Crystal record: Zr2TiCr12Fe (P-6m2)

The starting structure is that of Ti3Ni12Al (P-6m2), with Ni replaced by Cr, Al replaced by Fe, and the Ti on one of its sites replaced by Zr.

VASP relaxed the atoms and the lattice in PBE, with PBE PAW potentials (Ti_pv, Cr_pv, Fe_pv, Zr_sv), a 520 eV cutoff, Gaussian smearing of 0.1 eV and 6×6×3 k-points along the computed cell's own vectors. The spins are collinear and spin–orbit coupling is left out, so no moment has an orbital part. An atom's moment is the part within a sphere round it, so the atoms' moments needn't add up to the cell's.

Computing times, on virtual CPUs of a shared server
Method | k-points | Work | Runs | Total CPU time
PBE (VASP) | 6×6×3 | 1 cell of 16 atoms, relaxed | 5 | 6.8 h
A total includes any relaxation, mostly from another method's geometry, and further runs for band edges, spin states, other properties or references, whose cells and meshes can differ.

A machine-learned potential finds that the relaxed structure, once disturbed, distorts and gains about 223 meV per atom or more. The PBE formation energy is against the pure elements, each relaxed by the same method, and has no fitted corrections. In a test on known compounds, such values lay typically 0.05 eV per atom from measured enthalpies, and over 0.18 in one case of ten.

The crystal is hexagonal, P-6m2 (No. 187), with a = 5.634 Å, c = 7.932 Å. These and the sites are of the conventional cell, and the computed one has 16 atoms.

Element | Site | Position | Spin moment in PBE (μB)
Ti | 1c | 1/3, 2/3, 0 | −0.03
Cr | 3k | 0.1734, 0.3467, 1/2 | −0.15
Cr | 3j | 0.4104, 0.2052, 0 | −0.05
Cr | 6n | 0.0014, 0.5007, 0.2794 | 0.18
Fe | 1f | 2/3, 1/3, 1/2 | 0.02
Zr | 2g | 0, 0, 0.2194 | 0.00

Property | Method and value
Net spin moment of the 16-atom cell | PBE gives 0.49 μB
Formation energy | PBE gives 0.417 eV/atom
Volume | PBE gives 13.63 Å³ per atom

In PBE the state given has antiparallel spins that don't cancel, and no gap or one of under 0.1 eV. Its spins started with sizes of 3 μB on Cr and 3 μB on Fe. The crystal was first relaxed from a start with parallel spins, and two other patterns of signs were then tried at that geometry. Both ended with much the same moments as the first. An order that wasn't tried may lie lower. The relaxation kept the symmetry of the atoms and their starting spins. Any distortions of under 0.02 Å were then averaged out.

As the formation energy is positive, the crystal is unstable against its elements in this method.